Computed properties of Au2InGaSe4 (I-42m)

This crystal was modelled from Cu2InGaSe4 (I-42m) by replacing Cu by Au.

Method
r2SCAN: meta-GGA DFT (our DFT code), gave the structure
PBEsol: plane-wave DFT (our DFT code), relaxed for itself
SevenNet-l3i5: machine-learned potential, relaxed for itself
rMS-RPBEl: meta-GGA DFT (VASP), relaxed for itself

Computing times, on virtual CPUs of a shared AMD EPYC server
Method | k-points | One run
r2SCAN (our DFT code) | 7×7×7 | 98 s on 1 CPU
r2SCAN (GPAW) | 7×7×7 | not given
PBEsol (our DFT code) | 7×7×7 | 72 s on 1 CPU
rMS-RPBEl (VASP) | 7×7×7 | not given
r2SCAN+SOC (our DFT code) | 7×7×7 | 2.4 min on 2 CPUs
HSE06 (VASP) | 3×3×3 | not given
SevenNet-l3i5 | n/a | under 1 s on 1 CPU
One run is the wall time to compute the 8-atom cell from scratch, at fixed geometry with those k-points, plus any analysis of its bands, orbitals and charges, which differs between methods. Semilocal runs correct the energies, forces and stresses of HSE06 (VASP) for a coarse k-mesh, and a single run's time leaves them out.

A machine-learned potential finds that this structure, once disturbed, distorts and gains at least 39 meV per atom. rMS-RPBEl is a regularised meta-GGA “made simple”, meant for molecules on metals.

Structure
{"space_group": "I-42m (No. 121)", "abc_angstrom": [5.86, 5.86, 12.153], "angles": [90, 90, 90], "sites": [["Au", "4d", 0, 0.5, 0.25], ["Ga", "2b", 0, 0, 0.5], ["Se", "8i", 0.2642, 0.2642, 0.1213], ["In", "2a", 0, 0, 0]]}

In has 4 Se at 2.64 Å; Ga has 4 Se at 2.45 Å; Au has 4 Se at 2.60 Å.

Properties
Method | Formation energy (eV/atom) | Volume per atom (Å³) | Highest TO phonon at Γ (cm⁻¹)
r2SCAN | −0.363 | 26.08 | 236
PBEsol | −0.257 | 25.63 | 231
SevenNet-l3i5 | −0.274 | 27.64 | 179
rMS-RPBEl | −0.209 | 26.44 | n/a

It has no band gap in r2SCAN. It has none in HSE06 either. The hybrid r2SCANh in our DFT code has no result, as its electronic state failed the program's own checks. The hybrid HSE06 in our DFT code has no result, as its electronic state failed the program's own checks.

Stability
At 0 K, r2SCAN finds it unstable, with imaginary vibration at the zone centre (down to 33i cm⁻¹).